Crystal record: Ca4BiSe2I (I4/mmm)

Ca4BiSe2I was derived from Ca4BiTe2I (I4/mmm) by replacing Te by Se.

Structure relaxed by r2SCAN in our DFT code. Relaxed separately: the hybrid HSE06 (VASP) and PBEsol (our DFT code).

Computing times, on virtual CPUs of a shared AMD EPYC server
Method | k-points | One run
r2SCAN (our DFT code) | 6×6×6 | 71 s on 1 CPU
PBEsol (our DFT code) | 6×6×6 | 51 s on 1 CPU
r2SCAN+D4+SOC (our DFT code) | 6×6×6 | 1.9 min on 2 CPUs
TPSSh (VASP) | 3×3×3 | not given
HSE06 (VASP) | 3×3×3 | not given
One run is the wall time to compute the 8-atom cell from scratch, at fixed geometry with those k-points, plus any analysis of its bands, orbitals and charges, which differs between methods. Semilocal runs correct the energies, forces and stresses of TPSSh (VASP) and HSE06 (VASP) for a coarse k-mesh, and a single run's time leaves them out.

Spin-orbit coupling is left out of the properties listed below, though the crystal holds Bi and I. The formation energy's elemental references include the I2 molecule. The HSE06 k-mesh is coarse, which can put its gap about 0.05 eV off.

Property | Method and value
Band gap (eV) | r2SCAN gives 1.45, HSE06 gives 1.84, PBEsol gives 0.95
Formation energy (eV/atom) | r2SCAN gives −1.789, HSE06 gives −1.678, PBEsol gives −1.575
Volume per atom (Å³) | r2SCAN gives 30.30, HSE06 gives 30.48, PBEsol gives 29.15
Mean static permittivity | r2SCAN gives 16.5
Bulk modulus (GPa) | PBEsol gives 40

In r2SCAN the gap is direct; the valence edge is mainly Bi p and Se p; the conduction edge is mainly Ca d. AFQMC in our DFT code has no result, as its inner shells' bands lie among the outer ones, which alone are walked.

At 0 K, r2SCAN finds no imaginary vibration at the zone centre.

The crystal is tetragonal (I4/mmm). Its primitive cell in JSON:
{"lattice_angstrom": [[-3.1061, 3.1061, 6.2811], [3.1061, -3.1061, 6.2811], [3.1061, 3.1061, -6.2811]], "species": ["Ca", "Ca", "Ca", "Ca", "Se", "Se", "I", "Bi"], "fractional": [[0.5, 0.0, 0.5], [0.0, 0.5, 0.5], [0.2404, 0.2404, 0.0], [0.7596, 0.7596, 0.0], [0.75, 0.25, 0.5], [0.25, 0.75, 0.5], [0.5, 0.5, 0.0], [0.0, 0.0, 0.0]]}